Relaxed structures: BaPbHf2O6

In BaPbHf2O6, every Hf atom was replaced by Ti, Zr or Sn. Each began in the structure of BaPbHf2O6, and the atoms and the lattice relaxed within its symmetry.

BaPbHf2O6 (P4/mmm), unstable to distortion according to a learned potential, relaxed in LDA (VASP):
{"group": "P4/mmm", "cell": {"a": 4.102, "c": 8.199}, "sites": [["Ba", "1a", 0, 0, 0], ["Hf", "2h", 0.5, 0.5, 0.2526], ["O", "1c", 0.5, 0.5, 0], ["O", "1d", 0.5, 0.5, 0.5], ["O", "4i", 0, 0.5, 0.2517], ["Pb", "1b", 0, 0, 0.5]]}

BaPbTi2O6 (P4/mmm), unstable to distortion according to a learned potential, relaxed in LDA (VASP):
{"group": "P4/mmm", "cell": {"a": 3.923, "c": 7.832}, "sites": [["Ba", "1a", 0, 0, 0], ["O", "1c", 0.5, 0.5, 0], ["O", "1d", 0.5, 0.5, 0.5], ["O", "4i", 0, 0.5, 0.2542], ["Pb", "1b", 0, 0, 0.5], ["Ti", "2h", 0.5, 0.5, 0.2536]]}

BaPbSn2O6 (P4/mmm), unstable to distortion according to a learned potential, relaxed in LDA (VASP):
{"group": "P4/mmm", "cell": {"a": 4.072, "c": 8.135}, "sites": [["Ba", "1a", 0, 0, 0], ["O", "1c", 0.5, 0.5, 0], ["O", "1d", 0.5, 0.5, 0.5], ["O", "4i", 0, 0.5, 0.2529], ["Pb", "1b", 0, 0, 0.5], ["Sn", "2h", 0.5, 0.5, 0.2526]]}

BaPbTi2O6 (P4/mmm), held on the lattice of BaPbHf2O6, relaxed in LDA (VASP):
{"group": "P4/mmm", "cell": {"a": 4.102, "c": 8.199}, "sites": [["Ba", "1a", 0, 0, 0], ["O", "1c", 0.5, 0.5, 0], ["O", "1d", 0.5, 0.5, 0.5], ["O", "4i", 0, 0.5, 0.2552], ["Pb", "1b", 0, 0, 0.5], ["Ti", "2h", 0.5, 0.5, 0.2555]]}
